Relaxed structures: Ag3In

Films of Ag3In with (11-20) faces were cut to different thicknesses. Each has the bulk's composition, and bare surfaces. The in-plane lattice was held at the bulk's, and all atoms relaxed.

Ag3In (P-6m2), relaxed in PBE (VASP):
{"group": "P-6m2", "cell": {"a": 3.081, "c": 9.498}, "sites": [["Ag", "1c", "1/3", "2/3", 0], ["Ag", "2g", 0, 0, 0.2422], ["In", "1f", "2/3", "1/3", 0.5]]}

Ag3In (P-6m2), relaxed in revPBE (SIESTA):
{"group": "P-6m2", "cell": {"a": 3.103, "c": 9.795}, "sites": [["Ag", "1c", "1/3", "2/3", 0], ["Ag", "2g", 0, 0, 0.2413], ["In", "1f", "2/3", "1/3", 0.5]]}

The (11-20) surface of Ag3In (P-6m2), 4.6 Å film, relaxed in PBE (VASP):
12
Lattice="9.4988 0 0 0 5.3367 0 0 0 16.0606" pbc="T T F"
In 4.749 4.298 6.089
Ag 2.353 2.709 6.635
Ag 7.146 2.709 6.635
Ag 0 1.021 6.657
In 4.749 1.586 8.03
Ag 0 3.678 8.03
Ag 2.378 5.31 8.03
Ag 7.121 5.31 8.03
Ag 0 1.021 9.404
Ag 2.353 2.709 9.425
Ag 7.146 2.709 9.425
In 4.749 4.298 9.972

The (11-20) surface of Ag3In (P-6m2), 4.6 Å film, relaxed in revPBE (SIESTA):
12
Lattice="9.7979 0 0 0 5.3745 0 0 0 16.0606" pbc="T T F"
In 4.899 4.375 6.053
Ag 0 1.003 6.623
Ag 2.409 2.717 6.603
Ag 7.389 2.717 6.603
In 4.899 1.629 8.03
Ag 0 3.678 8.03
Ag 2.441 5.345 8.03
Ag 7.357 5.345 8.03
Ag 0 1.003 9.438
Ag 2.409 2.717 9.457
Ag 7.389 2.717 9.457
In 4.899 4.375 10.008

The (11-20) surface of Ag3In (P-6m2), 6.1 Å film, relaxed in PBE (VASP):
16
Lattice="9.4988 0 0 0 5.3367 0 0 0 17.5909" pbc="T T F"
In 4.749 4.286 6.084
Ag 0 1.067 6.81
Ag 2.351 2.679 6.801
Ag 7.148 2.679 6.801
In 4.749 1.612 7.884
Ag 2.395 5.322 7.896
Ag 7.104 5.322 7.896
Ag 0 3.716 7.972
Ag 0 1.047 9.619
Ag 2.395 2.654 9.695
Ag 7.104 2.654 9.695
In 4.749 4.281 9.706
Ag 2.351 0.011 10.79
Ag 7.148 0.011 10.79
Ag 0 3.736 10.78
In 4.749 1.617 11.507

The (11-20) surface of Ag3In (P-6m2), 6.1 Å film, relaxed in revPBE (SIESTA):
16
Lattice="9.7979 0 0 0 5.3745 0 0 0 17.5909" pbc="T T F"
In 4.899 4.39 6.026
Ag 0 1.032 6.769
Ag 2.418 2.689 6.752
Ag 7.38 2.689 6.752
In 4.899 1.659 7.885
Ag 2.448 5.354 7.917
Ag 7.35 5.354 7.917
Ag 0 3.706 7.966
Ag 0 1.018 9.625
Ag 2.448 2.667 9.674
Ag 7.35 2.667 9.674
In 4.899 4.346 9.706
Ag 2.418 0.001 10.839
Ag 7.38 0.001 10.839
Ag 0 3.719 10.822
In 4.899 1.703 11.564

The (11-20) surface of Ag3In (P-6m2), 7.7 Å film, relaxed in PBE (VASP):
20
Lattice="9.4988 0 0 0 5.3367 0 0 0 19.1212" pbc="T T F"
In 4.749 4.288 6.066
Ag 2.307 2.734 6.714
Ag 7.192 2.734 6.714
Ag 0 1.022 6.772
In 4.749 1.622 7.76
Ag 2.364 5.333 8.031
Ag 7.135 5.333 8.031
Ag 0 3.656 8.092
Ag 0 0.926 9.561
Ag 2.387 2.652 9.561
Ag 7.111 2.652 9.561
In 4.749 4.366 9.561
Ag 0 3.656 11.029
Ag 2.364 5.333 11.09
Ag 7.135 5.333 11.09
In 4.749 1.622 11.361
Ag 0 1.022 12.349
Ag 2.307 2.734 12.407
Ag 7.192 2.734 12.407
In 4.749 4.288 13.055

The (11-20) surface of Ag3In (P-6m2), 7.7 Å film, relaxed in revPBE (SIESTA):
20
Lattice="9.7979 0 0 0 5.3745 0 0 0 19.1212" pbc="T T F"
In 4.899 4.357 6.006
Ag 0 0.999 6.716
Ag 2.37 2.741 6.665
Ag 7.428 2.741 6.665
In 4.899 1.66 7.756
Ag 2.425 5.368 8.023
Ag 7.373 5.368 8.023
Ag 0 3.667 8.068
Ag 0 0.937 9.561
Ag 2.425 2.677 9.561
Ag 7.373 2.677 9.561
In 4.899 4.4 9.561
Ag 0 3.667 11.053
Ag 2.425 5.368 11.098
Ag 7.373 5.368 11.098
In 4.899 1.66 11.366
Ag 0 0.999 12.405
Ag 2.37 2.741 12.456
Ag 7.428 2.741 12.456
In 4.899 4.357 13.115

The (11-20) surface of Ag3In (P-6m2), 9.2 Å film, relaxed in PBE (VASP):
24
Lattice="9.4988 0 0 0 5.3367 0 0 0 20.6515" pbc="T T F"
In 4.749 4.248 6.119
Ag 0 1.06 6.831
Ag 2.296 2.742 6.765
Ag 7.202 2.742 6.765
In 4.749 1.601 7.715
Ag 2.36 0.008 8.008
Ag 7.139 0.008 8.008
Ag 0 3.695 8.116
In 4.749 4.336 9.511
Ag 0 0.942 9.638
Ag 2.357 2.652 9.652
Ag 7.142 2.652 9.652
Ag 0 3.61 11.014
Ag 2.357 5.32 11
Ag 7.142 5.32 11
In 4.749 1.667 11.14
Ag 0 1.027 12.535
Ag 2.36 2.676 12.643
Ag 7.139 2.676 12.643
In 4.749 4.269 12.937
Ag 0 3.728 13.82
Ag 2.296 0.073 13.886
Ag 7.202 0.073 13.886
In 4.749 1.579 14.532

The (11-20) surface of Ag3In (P-6m2), 9.2 Å film, relaxed in revPBE (SIESTA):
24
Lattice="9.7979 0 0 0 5.3745 0 0 0 20.6515" pbc="T T F"
In 4.899 4.309 6.093
Ag 2.358 2.737 6.723
Ag 7.44 2.737 6.723
Ag 0 1.033 6.769
In 4.899 1.641 7.736
Ag 2.42 0.001 8.013
Ag 7.378 0.001 8.013
Ag 0 3.701 8.099
In 4.899 4.383 9.521
Ag 0 0.959 9.622
Ag 2.409 2.686 9.64
Ag 7.389 2.686 9.64
Ag 0 3.646 11.029
Ag 2.409 5.373 11.011
Ag 7.389 5.373 11.011
In 4.899 1.695 11.13
Ag 0 1.014 12.553
Ag 2.42 2.688 12.638
Ag 7.378 2.688 12.638
In 4.899 4.328 12.916
Ag 2.358 0.05 13.928
Ag 7.44 0.05 13.928
Ag 0 3.72 13.883
In 4.899 1.622 14.558
